Crystal record: Ba2SbVO6 (Pm)

The starting structure is that of BaSeO3 (P2_1/m), with Se replaced by equal parts of Sb and V in one ordered arrangement.

Method
Our DFT code relaxed the cell in PBEsol, with our DFT code's soft PAW datasets, plane waves to 420 eV, Gaussian smearing of 0.1 eV. That geometry also served for LDA+U (VASP; U = 4 eV on V d) and r2SCAN (our DFT code).

Computing times, on virtual CPUs of a shared Intel Xeon (Granite Rapids) server
Method | k-points | One run
PBEsol (our DFT code) | 8×5×5 | 4 min on 2 CPUs
LDA+U (VASP) | 8×5×5 | not given
r2SCAN (our DFT code) | 8×5×5 | 3.2 min on 4 CPUs
HSEsol (our DFT code) | 5×3×3 | 11 min on 2 CPUs
One run is the wall time to compute the 10-atom cell from scratch, at fixed geometry with those k-points, plus any analysis of its bands, orbitals and charges, which differs between methods.

A machine-learned potential finds that this structure, once disturbed, distorts and gains at least 8 meV per atom. The density of states is a broadened average over interpolated bands, and can be 20% or more from the value at the Fermi level itself. The spins were started parallel, and another order may lie lower.

Structure
The crystal is monoclinic (Pm). Its primitive cell in JSON:
{"lattice_angstrom": [[3.9912, 0.0, -0.0965], [0.0, 6.3103, 0.0], [-1.8596, 0.0, 6.977]], "species": ["O", "O", "O", "O", "O", "O", "V", "Sb", "Ba", "Ba"], "fractional": [[0.169, 0.7283, 0.3301], [0.846, 0.2188, 0.6948], [0.846, 0.7812, 0.6948], [0.169, 0.2717, 0.3301], [0.5345, 0.5, 0.0627], [0.498, 0.0, 0.9146], [0.8626, 0.0, 0.8337], [0.0753, 0.5, 0.1433], [0.3291, 0.5, 0.6648], [0.6703, 0.0, 0.331]]}

Stability
The machine-learned potential PET-OMat-S relaxes the crystal into a higher symmetry, or very nearly so.

Properties
Method | Formation energy (eV/atom) | Spin moment per atom (μB) | Volume per atom (Å³) | Density of states within 0.4 eV of E_F (states/eV per atom)
PBEsol | −2.299 | 0.07 | 17.46 | 0.16
LDA+U | n/a | 0.07 | n/a | 0.11
r2SCAN | n/a | 0.07 | n/a | 0.12

It has no band gap in PBEsol, and the states at the Fermi level are mainly V d and O p.